Relaxed structures: TiNbCN

In TiNbCN, every Ti atom was replaced by Zr, Mo or Hf. Each began in the structure of TiNbCN, and the atoms and the lattice relaxed within its symmetry.

ZrNbCN (P4/mmm), relaxed in PBE (Quantum ESPRESSO):
{"group": "P4/mmm", "cell": {"a": 3.202, "c": 4.578}, "sites": [["C", "1b", 0, 0, 0.5], ["N", "1c", 0.5, 0.5, 0], ["Nb", "1d", 0.5, 0.5, 0.5], ["Zr", "1a", 0, 0, 0]]}

HfNbCN (P4/mmm), held on the lattice of TiNbCN, relaxed in PBE (Quantum ESPRESSO):
{"group": "P4/mmm", "cell": {"a": 3.102, "c": 4.368}, "sites": [["C", "1b", 0, 0, 0.5], ["Hf", "1a", 0, 0, 0], ["N", "1c", 0.5, 0.5, 0], ["Nb", "1d", 0.5, 0.5, 0.5]]}
